Relaxed structures: Sb2OS2

In Sb2OS2, every Sb atom was replaced by P or As. Each began in the structure of Sb2OS2, and the atoms and the lattice relaxed within its symmetry.

Sb2OS2 (C2/m), relaxed in HSE06+D3 (VASP):
{"group": "C2/m", "cell": {"a": 10.989, "b": 4.021, "c": 10.145, "beta": 102.66}, "sites": [["O", "4i", 0.2426, 0.5, 0.9303], ["S", "4i", 0.0993, 0.5, 0.2025], ["S", "4i", 0.158, 0.5, 0.5833], ["Sb", "4i", 0.1168, 0, 0.3824], ["Sb", "4i", 0.1973, 0, 0.8662]]}

Sb2OS2 (C2/m), relaxed in rev-vdW-DF2 (VASP):
{"group": "C2/m", "cell": {"a": 10.888, "b": 4.053, "c": 10.143, "beta": 102.73}, "sites": [["O", "4i", 0.2469, 0.5, 0.929], ["S", "4i", 0.0901, 0.5, 0.1986], ["S", "4i", 0.1562, 0.5, 0.5872], ["Sb", "4i", 0.1122, 0, 0.3822], ["Sb", "4i", 0.1973, 0, 0.8638]]}

P2OS2 (C2/m), unstable to distortion according to a learned potential, relaxed in rev-vdW-DF2 (VASP):
{"group": "C2/m", "cell": {"a": 10.141, "b": 3.723, "c": 9.282, "beta": 102.66}, "sites": [["O", "4i", 0.2385, 0.5, 0.9342], ["P", "4i", 0.1335, 0, 0.3819], ["P", "4i", 0.209, 0, 0.8794], ["S", "4i", 0.1013, 0.5, 0.1974], ["S", "4i", 0.1537, 0.5, 0.5814]]}

P2OS2 (C2/m), unstable to distortion according to a learned potential, relaxed in r2SCAN+D3(BJ) (VASP):
{"group": "C2/m", "cell": {"a": 10.203, "b": 3.698, "c": 9.286, "beta": 102.45}, "sites": [["O", "4i", 0.2373, 0.5, 0.9351], ["P", "4i", 0.1376, 0, 0.3816], ["P", "4i", 0.2093, 0, 0.8815], ["S", "4i", 0.1068, 0.5, 0.1989], ["S", "4i", 0.1541, 0.5, 0.5796]]}

As2OS2 (C2/m), unstable to distortion according to a learned potential, relaxed in rev-vdW-DF2 (VASP):
{"group": "C2/m", "cell": {"a": 10.38, "b": 3.885, "c": 9.626, "beta": 102.48}, "sites": [["As", "4i", 0.1257, 0, 0.3817], ["As", "4i", 0.2041, 0, 0.8718], ["O", "4i", 0.242, 0.5, 0.9304], ["S", "4i", 0.0941, 0.5, 0.1996], ["S", "4i", 0.1516, 0.5, 0.5842]]}

As2OS2 (C2/m), unstable to distortion according to a learned potential, relaxed in r2SCAN+D3(BJ) (VASP):
{"group": "C2/m", "cell": {"a": 10.421, "b": 3.86, "c": 9.606, "beta": 102.1}, "sites": [["As", "4i", 0.1297, 0, 0.3818], ["As", "4i", 0.2033, 0, 0.8748], ["O", "4i", 0.2385, 0.5, 0.9316], ["S", "4i", 0.1013, 0.5, 0.2011], ["S", "4i", 0.1525, 0.5, 0.5821]]}
